Relaxed structures: Ag12Zn3Sn

In Ag12Zn3Sn, every Ag atom was replaced by Cu or Au. Each began in the structure of Ag12Zn3Sn, and the atoms and the lattice relaxed within its symmetry.

Cu12Zn3Sn (P4/mmm), held on the lattice of Ag12Zn3Sn, relaxed in PBEsol (Quantum ESPRESSO):
{"group": "P4/mmm", "cell": {"a": 4.146, "c": 15.281}, "sites": [["Cu", "1a", 0, 0, 0], ["Cu", "1b", 0, 0, 0.5], ["Cu", "2g", 0, 0, 0.2082], ["Cu", "4i", 0, 0.5, 0.1046], ["Cu", "4i", 0, 0.5, 0.3112], ["Sn", "1d", 0.5, 0.5, 0.5], ["Zn", "1c", 0.5, 0.5, 0], ["Zn", "2h", 0.5, 0.5, 0.2118]]}
